Li2InGaTe4 (I-4)

Li2InGaTe4 was built from LiGaTe2 (I-42d) by replacing 50% of the Ga by In in an ordered pattern.

Method
Structure relaxed by PBEsol in the program VASP. Also run on that structure: the hybrid HSE06 (PySCF). Relaxed separately: the machine-learned potential PET-OMAD-S.

Computing times, on virtual CPUs of a shared Intel Xeon server
Method | k-points | One run
PBEsol (VASP) | 5×5×5 | not given
r2SCAN (GPAW) | 5×5×5 | 5.1 min on 2 CPUs
HSE06 (PySCF) | 3×3×3 | not given
PET-OMAD-S | n/a | under 1 s on 1 CPU
One run is the wall time to compute the 8-atom cell from scratch, at fixed geometry with those k-points, plus any analysis of its bands, orbitals and charges, which differs between methods.

Spin-orbit coupling is left out of the properties listed below, though the crystal holds Te. The thermal expansion is from quasi-harmonic theory to first order, for the perfect crystal. Against 85 measured crystals, PBEsol's mean coefficient was typically 8% off in insulators and 12% in metals, mostly too low, and one time in ten a quarter off or more. The phonons were computed in supercells, with k-meshes of their own. The learned potential's expansion is only a rough guide: typically 10% off PBEsol's, and at times a third or more.

Structure
The crystal is tetragonal (I-4). Its primitive cell in POSCAR format:
Li2InGaTe4
1.0
-3.1832 3.1832 6.0957
3.1832 -3.1832 6.0957
3.1832 3.1832 -6.0957
Li In Ga Te
2 1 1 4
Direct
0.5 0.5 0
0.25 0.75 0.5
0 0 0
0.75 0.25 0.5
0.6225 0.6063 0.489
0.3937 0.8827 0.0162
0.8665 0.3775 0.9838
0.1173 0.1335 0.511

Stability
At 0 K, PBEsol finds no imaginary vibration at the zone centre.

Properties
Property | Method and value
Band gap (eV) | PBEsol gives 1.60, HSE06 gives 2.22
Formation energy (eV/atom) | PBEsol gives −0.577, PET-OMAD-S gives −0.579
Volume per atom (Å³) | PBEsol gives 30.88, PET-OMAD-S gives 30.85
Mean linear thermal expansion coefficient at 300 K (10⁻⁶/K) | PBEsol gives 9.00, PET-OMAD-S gives 12.39

In PBEsol the gap is direct; the valence edge is mainly Te p; the conduction edge is mainly Te p and Te s.